Relaxed structures: MgZnO2

The amount of Cl in MgZnO2 was varied, by putting it in place of one O atom (site 1 of 6) in cells of 36 and 12 atoms. In each cell the atoms and the lattice relaxed.

MgZnO2 (P3m1), relaxed in r2SCAN (VASP):
{"group": "P3m1", "cell": {"a": 3.259, "c": 15.427}, "sites": [["Mg", "1a", 0, 0, 0.1638], ["Mg", "1a", 0, 0, 0.8324], ["Mg", "1c", "2/3", "1/3", 0.998], ["O", "1a", 0, 0, 0.2922], ["O", "1a", 0, 0, 0.6292], ["O", "1a", 0, 0, 0.9605], ["O", "1c", "2/3", "1/3", 0.126], ["O", "1c", "2/3", "1/3", 0.4612], ["O", "1c", "2/3", "1/3", 0.7971], ["Zn", "1a", 0, 0, 0.4999], ["Zn", "1c", "2/3", "1/3", 0.3321], ["Zn", "1c", "2/3", "1/3", 0.6681]]}

Cl substituting for O (site 1 of 6) in MgZnO2 (P3m1), 5.56% Cl, relaxed in r2SCAN (VASP):
{"group": "P31m", "cell": {"a": 5.738, "c": 15.49}, "sites": [["Cl", "1a", 0, 0, 0.2865], ["Mg", "1a", 0, 0, 0.1238], ["Mg", "1a", 0, 0, 0.8366], ["Mg", "2b", "1/3", "2/3", 0.1571], ["Mg", "2b", "1/3", "2/3", 0.8272], ["Mg", "3c", 0, 0.6539, 0.9892], ["O", "1a", 0, 0, 0.6321], ["O", "1a", 0, 0, 0.9691], ["O", "2b", "1/3", "2/3", 0.2876], ["O", "2b", "1/3", "2/3", 0.6402], ["O", "2b", "1/3", "2/3", 0.9549], ["O", "3c", 0, 0.6578, 0.1173], ["O", "3c", 0, 0.6615, 0.4671], ["O", "3c", 0, 0.6719, 0.8022], ["Zn", "1a", 0, 0, 0.5027], ["Zn", "2b", "1/3", "2/3", 0.5117], ["Zn", "3c", 0, 0.6016, 0.3435], ["Zn", "3c", 0, 0.6729, 0.6719]]}

Cl substituting for O (site 1 of 6) in MgZnO2 (P3m1), 5.56% Cl, relaxed in PBEsol (VASP):
{"group": "P31m", "cell": {"a": 5.743, "c": 15.495}, "sites": [["Cl", "1a", 0, 0, 0.2876], ["Mg", "1a", 0, 0, 0.1244], ["Mg", "1a", 0, 0, 0.836], ["Mg", "2b", "1/3", "2/3", 0.1578], ["Mg", "2b", "1/3", "2/3", 0.8263], ["Mg", "3c", 0, 0.6538, 0.9892], ["O", "1a", 0, 0, 0.6316], ["O", "1a", 0, 0, 0.969], ["O", "2b", "1/3", "2/3", 0.2887], ["O", "2b", "1/3", "2/3", 0.6399], ["O", "2b", "1/3", "2/3", 0.9545], ["O", "3c", 0, 0.6577, 0.1179], ["O", "3c", 0, 0.6615, 0.4675], ["O", "3c", 0, 0.672, 0.8013], ["Zn", "1a", 0, 0, 0.5024], ["Zn", "2b", "1/3", "2/3", 0.5116], ["Zn", "3c", 0, 0.6032, 0.3439], ["Zn", "3c", 0, 0.6729, 0.6714]]}

Cl substituting for O (site 1 of 6) in MgZnO2 (P3m1), 16.7% Cl, relaxed in r2SCAN (VASP):
12
Lattice="3.315 0 0 -1.6575 2.8709 0 0 0 16.7739" pbc="T T T"
O 1.657 0.957 1.547
Mg 0 0 2.025
Cl 0 0 4.471
Zn 1.657 0.957 6.339
O 1.657 0.957 8.375
Zn 0 0 8.883
O 0 0 10.905
Zn 1.657 0.957 11.399
O 1.657 0.957 13.416
Mg 0 0 13.859
O 0 0 15.854
Mg 1.657 0.957 16.327

Cl substituting for O (site 1 of 6) in MgZnO2 (P3m1), 16.7% Cl, relaxed in PBEsol (VASP):
12
Lattice="3.3335 0 0 -1.6668 2.8869 0 0 0 16.5735" pbc="T T T"
O 1.667 0.962 1.545
Mg 0 0 1.981
Cl 0 0 4.466
Zn 1.667 0.962 6.253
O 1.667 0.962 8.271
Zn 0 0 8.761
O 0 0 10.787
Zn 1.667 0.962 11.25
O 1.667 0.962 13.272
Mg 0 0 13.672
O 0 0 15.68
Mg 1.667 0.962 16.111
